Relaxed structures: Mg2Si

Hydrostatic pressure was applied to Mg2Si. The atoms and the lattice relaxed at each pressure.

Mg2Si (Fm-3m), relaxed in SG4 (VASP):
{"group": "Fm-3m", "cell": {"a": 6.315}, "sites": [["Mg", "8c", 0.25, 0.25, 0.25], ["Si", "4a", 0, 0, 0]]}

Mg2Si (Fm-3m), relaxed in revTPSS (VASP):
{"group": "Fm-3m", "cell": {"a": 6.34}, "sites": [["Mg", "8c", 0.25, 0.25, 0.25], ["Si", "4a", 0, 0, 0]]}

Mg2Si (Fm-3m), relaxed in HSE12s (VASP):
{"group": "Fm-3m", "cell": {"a": 6.327}, "sites": [["Mg", "8c", 0.25, 0.25, 0.25], ["Si", "4a", 0, 0, 0]]}

Mg2Si (Fm-3m), at 1.5 GPa, relaxed in r2SCAN (VASP):
{"group": "Fm-3m", "cell": {"a": 6.277}, "sites": [["Mg", "8c", 0.25, 0.25, 0.25], ["Si", "4a", 0, 0, 0]]}

Mg2Si (Fm-3m), at 1.5 GPa, relaxed in PBEsol (VASP):
{"group": "Fm-3m", "cell": {"a": 6.272}, "sites": [["Mg", "8c", 0.25, 0.25, 0.25], ["Si", "4a", 0, 0, 0]]}

Mg2Si (Fm-3m), at 1.5 GPa, relaxed in SG4 (VASP):
{"group": "Fm-3m", "cell": {"a": 6.263}, "sites": [["Mg", "8c", 0.25, 0.25, 0.25], ["Si", "4a", 0, 0, 0]]}

Mg2Si (Fm-3m), at 1.5 GPa, relaxed in LDA (GPAW):
{"group": "Fm-3m", "cell": {"a": 6.206}, "sites": [["Mg", "8c", 0.25, 0.25, 0.25], ["Si", "4a", 0, 0, 0]]}

Mg2Si (Fm-3m), at 1.5 GPa, relaxed in revTPSS (VASP):
{"group": "Fm-3m", "cell": {"a": 6.287}, "sites": [["Mg", "8c", 0.25, 0.25, 0.25], ["Si", "4a", 0, 0, 0]]}

Mg2Si (Fm-3m), at 1.5 GPa, relaxed in HSE06 (VASP):
{"group": "Fm-3m", "cell": {"a": 6.277}, "sites": [["Mg", "8c", 0.25, 0.25, 0.25], ["Si", "4a", 0, 0, 0]]}

Mg2Si (Fm-3m), at 1.5 GPa, relaxed in HSE12s (VASP):
{"group": "Fm-3m", "cell": {"a": 6.276}, "sites": [["Mg", "8c", 0.25, 0.25, 0.25], ["Si", "4a", 0, 0, 0]]}

Mg2Si (Fm-3m), at 3 GPa, relaxed in r2SCAN (VASP):
{"group": "Fm-3m", "cell": {"a": 6.231}, "sites": [["Mg", "8c", 0.25, 0.25, 0.25], ["Si", "4a", 0, 0, 0]]}

Mg2Si (Fm-3m), at 3 GPa, relaxed in PBEsol (VASP):
{"group": "Fm-3m", "cell": {"a": 6.224}, "sites": [["Mg", "8c", 0.25, 0.25, 0.25], ["Si", "4a", 0, 0, 0]]}

Mg2Si (Fm-3m), at 3 GPa, relaxed in SG4 (VASP):
{"group": "Fm-3m", "cell": {"a": 6.216}, "sites": [["Mg", "8c", 0.25, 0.25, 0.25], ["Si", "4a", 0, 0, 0]]}

Mg2Si (Fm-3m), at 3 GPa, relaxed in LDA (GPAW):
{"group": "Fm-3m", "cell": {"a": 6.161}, "sites": [["Mg", "8c", 0.25, 0.25, 0.25], ["Si", "4a", 0, 0, 0]]}

Mg2Si (Fm-3m), at 3 GPa, relaxed in revTPSS (VASP):
{"group": "Fm-3m", "cell": {"a": 6.239}, "sites": [["Mg", "8c", 0.25, 0.25, 0.25], ["Si", "4a", 0, 0, 0]]}

Mg2Si (Fm-3m), at 3 GPa, relaxed in HSE06 (VASP):
{"group": "Fm-3m", "cell": {"a": 6.231}, "sites": [["Mg", "8c", 0.25, 0.25, 0.25], ["Si", "4a", 0, 0, 0]]}

Mg2Si (Fm-3m), at 3 GPa, relaxed in HSE12s (VASP):
{"group": "Fm-3m", "cell": {"a": 6.23}, "sites": [["Mg", "8c", 0.25, 0.25, 0.25], ["Si", "4a", 0, 0, 0]]}

Mg2Si (Fm-3m), at 6 GPa, relaxed in r2SCAN (VASP):
{"group": "Fm-3m", "cell": {"a": 6.15}, "sites": [["Mg", "8c", 0.25, 0.25, 0.25], ["Si", "4a", 0, 0, 0]]}

Mg2Si (Fm-3m), at 6 GPa, relaxed in PBEsol (VASP):
{"group": "Fm-3m", "cell": {"a": 6.141}, "sites": [["Mg", "8c", 0.25, 0.25, 0.25], ["Si", "4a", 0, 0, 0]]}

Mg2Si (Fm-3m), at 6 GPa, relaxed in SG4 (VASP):
{"group": "Fm-3m", "cell": {"a": 6.132}, "sites": [["Mg", "8c", 0.25, 0.25, 0.25], ["Si", "4a", 0, 0, 0]]}

Mg2Si (Fm-3m), at 6 GPa, relaxed in LDA (GPAW):
{"group": "Fm-3m", "cell": {"a": 6.081}, "sites": [["Mg", "8c", 0.25, 0.25, 0.25], ["Si", "4a", 0, 0, 0]]}

Mg2Si (Fm-3m), at 6 GPa, relaxed in revTPSS (VASP):
{"group": "Fm-3m", "cell": {"a": 6.154}, "sites": [["Mg", "8c", 0.25, 0.25, 0.25], ["Si", "4a", 0, 0, 0]]}

Mg2Si (Fm-3m), at 6 GPa, relaxed in HSE06 (VASP):
{"group": "Fm-3m", "cell": {"a": 6.15}, "sites": [["Mg", "8c", 0.25, 0.25, 0.25], ["Si", "4a", 0, 0, 0]]}

Mg2Si (Fm-3m), at 6 GPa, relaxed in HSE12s (VASP):
{"group": "Fm-3m", "cell": {"a": 6.148}, "sites": [["Mg", "8c", 0.25, 0.25, 0.25], ["Si", "4a", 0, 0, 0]]}
